Monoclinic Ga2ScAl3B2N8 from first principles

Ga2ScAl3B2N8 was modelled from GaAl2BN4 (I-4; itself made from AlN by substitution) by rearranging the Al and Ga atoms into a pattern of space group Aem2, then replacing 25% of the Al by Sc in an ordered pattern.

How was it computed?
PBE: plane-wave DFT (VASP), gave the structure
MACE-MPA-0: machine-learned potential, relaxed for itself

Computing times, on virtual CPUs of a shared server
Method | k-points | One run
PBE (VASP) | 4×5×5 | 4.9 min on 1 CPU
MACE-MPA-0 | n/a | under 1 s on 1 CPU
One run is the wall time to compute the 16-atom cell from scratch, at fixed geometry with those k-points, plus any analysis of its bands, orbitals and charges, which differs between methods.

Where are the atoms?
The crystal is monoclinic (Cm). Its primitive cell in extended XYZ format, in Å:
16
Lattice="4.3946 4.3946 0.0025 -2.1872 2.1898 4.1502 2.1898 -2.1872 4.1502" pbc="T T T"
B 0.011 0.011 4.086
B 2.18 2.18 0.058
N -0.876 0.943 3.147
N 3.4 0.934 3.252
N 1.295 1.295 1.027
N 3.428 3.428 5.017
N 0.943 -0.876 3.147
N 0.934 3.4 3.252
N 0.976 0.976 5.11
N 3.095 3.095 0.944
Sc 0.004 0.004 0.025
Al 2.189 2.189 4.142
Al 2.218 0.03 6.225
Al 0.03 2.218 6.225
Ga 2.189 4.368 6.23
Ga 4.368 2.189 6.23

Sc has 4 N at 2.06 to 2.08 Å; Al has 4 N at 1.88 to 1.97 Å; Ga has 4 N at 1.94 to 1.97 Å.

What does the calculation predict?
Property | Method and value
Band gap (eV) | PBE gives 3.10
Formation energy (eV/atom) | PBE gives −0.938, MACE-MPA-0 gives −0.980
Volume per atom (Å³) | PBE gives 9.98, MACE-MPA-0 gives 9.94
Bulk modulus (GPa) | MACE-MPA-0 gives 193
Harmonic-mean electron mass (m_e) | PBE gives 0.760

In PBE the gap is nearly direct in this ordered cell; the valence edge is mainly N p.

What is known of its stability?
At 0 K, MACE-MPA-0 finds no imaginary vibration in a supercell of 64 atoms.